Monoclinic Tl6PSbO6 from first principles

This crystal was modelled from Tl6AsSbO6 (Cm; itself made from Tl3SbS3 by substitution) by replacing As by P.

We optimised the atoms and lattice with plane-wave PBE in VASP, keeping the symmetry. We then ran the hybrid HSE06@PBE (GPAW) on the result.

Computing times, on virtual CPUs of a shared server
Method | k-points | One run
PBE (VASP) | 4×4×2 | not given
HSE06@PBE (GPAW) | 3×3×1 | 2.6 min on 6 CPUs
One run is the wall time to compute the 14-atom cell from scratch, at fixed geometry with those k-points, plus any analysis of its bands, orbitals and charges, which differs between methods.

An atom moved by 1.7 Å as the cell relaxed, so its bonds may not be those that it was built with. The cell's proportions changed by 55% as it relaxed. A machine-learned potential finds that this structure, once disturbed, distorts and gains at least 13 meV per atom. The HSE06@PBE k-mesh misses a band edge, which was reached by a step of 0.23 eV along the PBE bands. Spin-orbit coupling is left out of the properties listed below, though the crystal holds Tl. The formation energy's elemental references include orthorhombic P.

data_Tl6PSbO6
_symmetry_space_group_name_H-M 'Cm'
_symmetry_Int_Tables_number 8
_cell_length_a 7.162
_cell_length_b 7.934
_cell_length_c 12.543
_cell_angle_alpha 90
_cell_angle_beta 100.23
_cell_angle_gamma 90
loop_
_atom_site_label
_atom_site_fract_x
_atom_site_fract_y
_atom_site_fract_z
O1 0.7573 0 0.3701
O2 0.4989 0.1647 0.4393
O3 0.9315 0 0.8631
O4 0.1616 0.3121 0.9753
P1 0.6257 0 0.4651
Sb1 0.8457 0 0.0058
Tl1 0.2134 0.2167 0.2929
Tl2 0.3495 0 0.0456
Tl3 0.0065 0.2664 0.792
Tl4 0.0288 0 0.5509

Method | Band gap (eV) | Formation energy (eV/atom) | Volume per atom (Å³) | Harmonic-mean electron mass (m_e)
PBE | 0.46 | −0.988 | 25.05 | 1.033
HSE06@PBE | 1.06 | n/a | n/a | n/a

In PBE the gap is indirect; the valence edge is mainly O p and P p; the conduction edge is mainly Tl p and O p. The machine-learned potential SevenNet-0 has no result, as it relaxes the crystal to another structure.